Relaxed structures: Co3Ni2

In Co3Ni2, every Ni atom was replaced by Pd or Pt. Each began in the structure of Co3Ni2, and the atoms and the lattice relaxed within its symmetry.

Co3Pt2 (P-3m1), held on the lattice of Co3Ni2, spin-polarized, relaxed in PBEsol (VASP) (doubtful):
{"group": "P-3m1", "cell": {"a": 2.453, "c": 19.898}, "sites": [["Co", "2d", "1/3", "2/3", 0.2774], ["Co", "2d", "1/3", "2/3", 0.4555], ["Co", "2d", "1/3", "2/3", 0.6339], ["Pt", "2d", "1/3", "2/3", 0.0585], ["Pt", "2d", "1/3", "2/3", 0.8243]]}
